Computed properties of Ta3Nb3Zn2 (R-3)

This crystal was derived from Ta3Au (Pm-3n) by replacing Au by Zn, then making a 2 + 2 superlattice of Ta and Nb (111) planes.

We optimised the atoms and lattice with plane-wave r2SCAN in VASP, keeping the symmetry. For comparison we relaxed it with PBEsol (VASP) and the machine-learned potential SevenNet-0.

Computing times, on virtual CPUs of a shared AMD EPYC server
Method | k-points | One run
r2SCAN (VASP) | 6×6×6 | not given
r2SCAN (GPAW) | 6×6×6 | 19 min on 8 CPUs
PBEsol (VASP) | 6×6×6 | not given
MS-B86bl (VASP) | 6×6×6 | not given
SevenNet-0 | n/a | under 1 s on 1 CPU
One run is the wall time to compute the 16-atom cell from scratch, at fixed geometry with those k-points, plus any analysis of its bands, orbitals and charges, which differs between methods.

The density of states is a broadened average over interpolated bands, and can be 20% or more from the value at the Fermi level itself.

The crystal is trigonal (R-3). Its primitive cell in POSCAR format:
Ta3Nb3Zn2
1.0
3.6353 -6.2966 0
-3.6353 -6.2966 0
-3.6353 2.0989 -5.96
Nb Ta Zn
6 6 4
Direct
0.7408 0.8794 0.6193
0.2592 0.1206 0.3807
0.5013 0.6202 0.3807
0.4987 0.3798 0.6193
0.0009 0.8786 0.3807
0.9991 0.1214 0.6193
0.7572 0.3735 0.126
0.2428 0.6265 0.874
0.5005 0.1307 0.874
0.4995 0.8693 0.126
0.0047 0.3688 0.874
0.9953 0.6312 0.126
0 0 0
0 0.5 0.5
0.5055 0.7472 0.7583
0.4945 0.2528 0.2417

Formation energy (eV/atom): r2SCAN gives 0.022, PBEsol gives 0.041, SevenNet-0 gives 0.003
Volume per atom (Å³): r2SCAN gives 17.05, PBEsol gives 16.67, SevenNet-0 gives 17.23
Bulk modulus (GPa): SevenNet-0 gives 169
Density of states within 0.4 eV of E_F (states/eV per atom): r2SCAN gives 1.12, PBEsol gives 1.19

It has no band gap in r2SCAN, and the states at the Fermi level are mainly Nb d and Ta d.

At 0 K, SevenNet-0 finds no imaginary vibration at the zone centre. In r2SCAN it is unstable against its elements.